Relaxed structures: SiSe2

In SiSe2, one Se atom in 24 was replaced by S, As or Br. All runs used one cell of 36 atoms, in which the atoms and the lattice relaxed.

SiSe2 (C2/c), relaxed in rev-vdW-DF2 (VASP):
{"group": "C2/c", "cell": {"a": 11.121, "b": 5.971, "c": 5.897, "beta": 122.0}, "sites": [["Se", "8f", 0.1266, 0.22, 0.6265], ["Si", "4e", 0, 0, 0.75]]}

S substituting for Se in SiSe2 (C2/c), 1 in 24, relaxed in rev-vdW-DF2 (VASP):
36
Lattice="8.9189 4.7196 2.9278 8.927 -4.7204 -2.9508 0.0071 9.4429 -5.8834" pbc="T T T"
Si 8.916 4.718 -7.394
Se 10.263 3.561 -5.924
Se 7.629 5.93 -5.912
Se 13.566 5.919 -5.893
Se 10.587 8.245 -5.886
Se 16.518 8.212 -5.907
Se 4.626 8.274 -5.897
Si 2.991 4.723 -4.414
Si 8.949 4.741 -4.435
Si 14.886 4.721 -4.43
Si 11.911 9.446 -4.43
Si 5.95 9.452 -4.42
Se 4.657 1.213 -2.958
Se 10.589 1.191 -2.959
Se 1.665 3.519 -2.962
Se 7.645 3.54 -2.957
Se 13.574 3.526 -2.958
Se 10.255 5.933 -2.95
Se 16.208 5.913 -2.963
Se 7.266 8.247 -2.958
Se 13.23 8.255 -2.959
Se 10.601 10.645 -2.957
Se 7.27 -1.194 -2.938
Se 4.297 5.906 -2.928
Si 5.954 0.013 -1.478
Si 11.89 -0.017 -1.486
Si 2.969 4.702 -1.474
Si 8.945 4.738 -1.472
Si 14.889 4.725 -1.491
S 1.151 1.103 0
Se 7.268 1.202 -0.002
Se 13.213 1.189 -0.029
Se 4.25 3.476 -0.002
Se 10.258 3.559 0.019
Se 7.615 5.919 0.002
Si 8.904 4.712 1.486

As substituting for Se in SiSe2 (C2/c), 1 in 24, spin-polarized, relaxed in rev-vdW-DF2 (VASP):
36
Lattice="8.8972 4.7925 2.9589 8.8343 -4.6873 -2.9401 0.0505 9.4804 -5.9002" pbc="T T T"
Si 8.876 4.838 -7.38
Se 10.163 3.592 -5.9
Se 7.546 5.99 -5.863
Se 13.493 6.041 -5.857
Se 10.568 8.344 -5.898
Se 4.555 8.398 -5.894
Se 16.467 8.403 -5.888
Si 2.985 4.743 -4.42
Si 8.875 4.79 -4.414
Si 14.803 4.807 -4.411
Si 5.934 9.53 -4.415
Si 11.87 9.536 -4.41
Se 4.627 1.232 -2.973
Se 4.298 5.955 -2.96
Se 7.238 8.29 -2.975
Se 7.187 -1.219 -2.92
Se 10.522 1.253 -2.939
Se 1.7 3.535 -2.931
Se 7.584 3.582 -2.931
Se 13.484 3.619 -2.937
Se 10.201 5.981 -2.948
Se 16.148 5.972 -2.94
Se 13.186 8.337 -2.941
Se 10.559 10.727 -2.931
Si 5.894 0.036 -1.467
Si 11.839 0.068 -1.46
Si 3.011 4.754 -1.471
Si 8.898 4.787 -1.464
Si 14.821 4.793 -1.472
Se 7.226 1.205 0.005
As 1.339 1.346 0.007
Se 13.136 1.261 0.027
Se 4.355 3.599 0.007
Se 10.19 3.585 0.014
Se 7.589 6.002 -0.011
Si 8.91 4.833 1.499

Br substituting for Se in SiSe2 (C2/c), 1 in 24, spin-polarized, relaxed in rev-vdW-DF2 (VASP):
36
Lattice="8.863 4.7509 2.9574 8.8508 -4.7356 -2.9449 0.0044 9.4885 -5.9055" pbc="T T T"
Si 8.767 4.67 -7.291
Se 10.187 3.532 -5.873
Se 13.473 5.986 -5.888
Se 4.59 8.302 -5.893
Se 10.507 8.307 -5.878
Se 16.344 8.269 -5.884
Se 7.53 5.967 -5.848
Si 2.967 4.768 -4.427
Si 8.891 4.769 -4.405
Si 14.775 4.764 -4.418
Si 5.914 9.506 -4.426
Si 11.823 9.523 -4.42
Se 4.604 1.202 -2.954
Se 1.657 3.548 -2.968
Se 13.465 3.548 -2.951
Se 7.577 3.557 -2.951
Se 7.228 8.301 -2.956
Se 13.141 8.325 -2.951
Se 7.207 -1.217 -2.944
Se 10.495 1.21 -2.947
Se 4.274 5.956 -2.937
Se 10.204 5.973 -2.941
Se 16.085 5.957 -2.936
Se 10.516 10.725 -2.941
Si 5.904 -0.001 -1.472
Si 11.801 0.009 -1.466
Si 2.955 4.742 -1.477
Si 14.774 4.744 -1.469
Si 8.885 4.764 -1.487
Se 7.217 1.208 -0.006
Se 13.117 1.229 -0.007
Br 1.357 1.259 -0.006
Se 4.244 3.518 0.005
Se 10.177 3.524 -0.017
Se 7.516 5.958 -0.046
Si 8.759 4.667 1.399
